Monoclinic TaNb2P3 from first principles

This crystal was modelled from TaNb2P3 (Cc; itself made from NbP by substitution) by rearranging the Nb and Ta atoms into a pattern of space group C2.

How was it computed?
GPAW relaxed the cell in PBEsol, with GPAW's PBE PAW data sets, plane waves to 450 eV, Gaussian smearing of 0.02 eV. A copy was also relaxed with the machine-learned potential PET-OMAD-S.

Computing times, on virtual CPUs of a shared server
Method | k-points | One run
PBEsol (GPAW) | 6×6×6 | 2.9 min on 8 CPUs
r2SCAN+rVV10 (VASP) | 6×6×6 | not given
HSE06 (VASP) | 3×3×3 | not given
PET-OMAD-S | n/a | 1.5 s on 1 CPU
One run is the wall time to compute the 12-atom cell from scratch, at fixed geometry with those k-points, plus any analysis of its bands, orbitals and charges, which differs between methods.

The formation energy's elemental references include orthorhombic P.

What does the calculation predict?
Method | Formation energy (eV/atom) | Volume per atom (Å³) | Bulk modulus (GPa)
PBEsol | −1.089 | 15.53 | n/a
PET-OMAD-S | −1.079 | 15.53 | 185

It has no band gap in PBEsol. Local-orbital BLYP in the program SIESTA disagrees on the volume per atom, giving 16.77 Å³.

What is known of its stability?
At 0 K, PET-OMAD-S finds no imaginary vibration in a supercell of 24 atoms.

Where are the atoms?
The crystal is monoclinic (C2). Its primitive cell in extended XYZ format, in Å:
12
Lattice="2.336 -7.0348 0 2.3562 7.0412 0 -2.346 -0.0032 5.6416" pbc="T T T"
P 0.971 -2.931 0.937
P -0.197 2.93 3.757
P 0.98 1.76 0.933
P 2.149 0.59 3.753
P 3.319 -0.581 0.933
P -0.197 -1.757 3.757
Nb 3.327 1.765 0.005
Nb -0.197 0.587 2.821
Nb 0.972 -0.586 0.005
Nb 3.317 -2.927 0.007
Ta 2.151 -1.757 2.826
Ta 2.148 2.937 2.826

Ta has 6 P at 2.52 to 2.53 Å; Nb has 6 P at 2.51 to 2.52 Å.